Cubic SrCaNb2O6 from first principles

SrCaNb2O6 was built from SrCaTi2O6 (Fm-3m; itself made from SrTiO3 by substitution) by replacing Ti by Sn, then replacing Sn by Nb.

Structure relaxed by PBEsol in the program VASP. Relaxed separately: the machine-learned potential MACE-MPA-0.

Computing times, on virtual CPUs of a shared server
Method | k-points | One run
PBEsol (VASP) | 7×7×7 | 76 s on 1 CPU
r2SCAN (VASP) | 7×7×7 | 4.3 min on 1 CPU
MACE-MPA-0 | n/a | under 1 s on 1 CPU
One run is the wall time to compute the 10-atom cell from scratch, at fixed geometry with those k-points, plus any analysis of its bands, orbitals and charges, which differs between methods.

A machine-learned potential finds that this structure, once disturbed, distorts and gains at least 39 meV per atom. The density of states is a broadened average over interpolated bands, and can be 20% or more from the value at the Fermi level itself.

The crystal is cubic (Fm-3m). Its primitive cell in POSCAR format:
SrCaNb2O6
1.0
0 3.9995 3.9995
3.9995 0 3.9995
3.9995 3.9995 0
O Ca Nb Sr
6 1 2 1
Direct
0 0.5 0
0 0 0.5
0.5 0 0
0.5 0 0.5
0.5 0.5 0
0 0.5 0.5
0 0 0
0.25 0.25 0.25
0.75 0.75 0.75
0.5 0.5 0.5

At 0 K, MACE-MPA-0 finds it unstable, with imaginary vibration at the zone centre (down to 180i cm⁻¹).

Property | PBEsol | MACE-MPA-0
Formation energy (eV/atom) | −2.919 | −2.857
Volume per atom (Å³) | 12.79 | 13.37
Bulk modulus (GPa) | 191 | 182
Density of states at E_F (states/eV per atom) | 0.24 | n/a
Shear modulus (GPa) | 77 | 71
Debye temperature from elasticity (K) | 542 | 526

It has no band gap in PBEsol, and the states at the Fermi level are mainly Nb d.